Relaxed structures: Sc5Si3

One point defect at a time was put into Sc5Si3: Sc vacancy (15-fold site); Sc vacancy (8-fold site). The perfect cell has 32 atoms. Its lattice was held, and the atoms relaxed.

A neutral Sc vacancy (15-fold site) in Sc5Si3 (P63/mcm), 32-atom cell, relaxed in r2SCAN (VASP):
{"group": "Amm2", "cell": {"a": 11.683, "b": 13.676, "c": 7.896}, "sites": [["Sc", "2b", 0.5, 0, 0.2453], ["Sc", "4c", 0.2523, 0, 0.7527], ["Sc", "4d", 0, 0.1266, 0.8798], ["Sc", "4e", 0.5, 0.1211, 0.8774], ["Sc", "8f", 0.1239, 0.1592, 0.4945], ["Sc", "8f", 0.25, 0.1227, 0.1237], ["Sc", "8f", 0.3756, 0.1699, 0.5009], ["Si", "2a", 0, 0, 0.6244], ["Si", "2b", 0.5, 0, 0.6045], ["Si", "4c", 0.2637, 0, 0.3956], ["Si", "4d", 0, 0.1985, 0.1929], ["Si", "4e", 0.5, 0.1965, 0.1979], ["Si", "8f", 0.2481, 0.1964, 0.8038]]}

A neutral Sc vacancy (15-fold site) in Sc5Si3 (P63/mcm), 32-atom cell, relaxed in PBEsol (Quantum ESPRESSO):
{"group": "Amm2", "cell": {"a": 11.497, "b": 13.549, "c": 7.823}, "sites": [["Sc", "2b", 0.5, 0, 0.7571], ["Sc", "4c", 0.2524, 0, 0.2472], ["Sc", "4d", 0, 0.1263, 0.1191], ["Sc", "4e", 0.5, 0.1208, 0.1228], ["Sc", "8f", 0.124, 0.1588, 0.5056], ["Sc", "8f", 0.2505, 0.1227, 0.8764], ["Sc", "8f", 0.3754, 0.1706, 0.499], ["Si", "2a", 0, 0, 0.3757], ["Si", "2b", 0.5, 0, 0.3985], ["Si", "4c", 0.265, 0, 0.6029], ["Si", "4d", 0, 0.1997, 0.806], ["Si", "4e", 0.5, 0.1969, 0.8015], ["Si", "8f", 0.247, 0.197, 0.1968]]}

A neutral Sc vacancy (8-fold site) in Sc5Si3 (P63/mcm), 32-atom cell, relaxed in r2SCAN (VASP):
{"group": "P312", "cell": {"a": 7.896, "c": 11.683}, "sites": [["Sc", "1d", "1/3", "2/3", 0.5], ["Sc", "1e", "2/3", "1/3", 0], ["Sc", "1f", "2/3", "1/3", 0.5], ["Sc", "2h", "1/3", "2/3", 0.2361], ["Sc", "2i", "2/3", "1/3", 0.2508], ["Sc", "6l", 0.0021, 0.249, 0.8791], ["Sc", "6l", 0.2426, 0.0002, 0.3732], ["Si", "6l", 0.0025, 0.397, 0.6259], ["Si", "6l", 0.3957, 0.0078, 0.1259]]}
